Relaxed structures: GeSi2N4

One point defect at a time was put into GeSi2N4: Ge vacancy; Si-on-Ge antisite; N interstitial. The perfect cell has 28 atoms. Its lattice was held, and the atoms relaxed.

A neutral Ge vacancy in GeSi2N4 (P21/m), 28-atom cell, spin-polarized, relaxed in PBEsol (Quantum ESPRESSO):
27
Lattice="0 -5.9321 0 7.7439 0 0.0154 -3.8586 2.966 6.7498" pbc="T T T"
N 5.305 -5.191 0.148
N 5.358 -2.225 0.155
Ge 5.24 -3.704 1.186
Ge 5.24 -0.745 1.186
Si 2.219 -3.704 1.585
Si 2.219 -0.745 1.585
N 1.386 -2.225 2.025
N 1.359 0.742 2.051
N -1.016 -3.701 2.279
N 3.797 -3.686 2.31
N 3.797 -0.763 2.31
N -1.016 -0.749 2.279
Si -0.197 -2.225 2.733
Si -0.256 0.742 2.754
Si 4.089 -3.719 4.03
Si 4.089 -0.73 4.03
N 0.177 0.742 4.404
N 4.887 0.742 4.366
N 0.082 -2.225 4.451
N 4.876 -2.225 4.455
N 2.506 -3.698 4.777
N 2.506 -0.751 4.777
Si 1.662 -2.225 5.183
Si 1.697 0.742 5.2
Ge -1.408 -2.225 5.556
N -1.403 -0.796 6.653
N -1.403 2.279 6.653

A neutral N interstitial in GeSi2N4 (P21/m), 28-atom cell, spin-polarized, relaxed in PBEsol (Quantum ESPRESSO):
29
Lattice="0 -5.9321 0 7.7439 0 0.0154 -3.8586 2.966 6.7498" pbc="T T T"
N 5.338 -5.196 0.109
N 5.338 -2.22 0.109
N 0.95 -0.742 0.217
Ge 5.335 -3.708 1.156
Ge 5.32 -0.742 1.173
Si 2.149 -0.742 1.625
Si 2.322 -3.708 1.656
N -0.929 -3.708 2.249
N 1.508 -2.277 2.174
N 3.82 -0.742 2.24
N 1.508 0.794 2.174
N 3.913 -3.708 2.297
N -0.938 -0.742 2.286
Si -0.134 -2.236 2.741
Si -0.134 0.753 2.741
Si 4.112 -0.742 3.944
Si 4.144 -3.708 4.016
N 4.95 -2.206 4.42
N 4.95 0.723 4.42
N 0.133 -2.221 4.455
N 0.133 0.738 4.455
N 2.551 -3.708 4.714
N 2.557 -0.742 4.73
Si 1.731 -2.228 5.141
Si 1.731 0.745 5.141
Ge -1.332 -2.166 5.511
Ge -1.332 0.683 5.511
N -1.407 -0.742 6.65
N -1.472 2.225 6.552
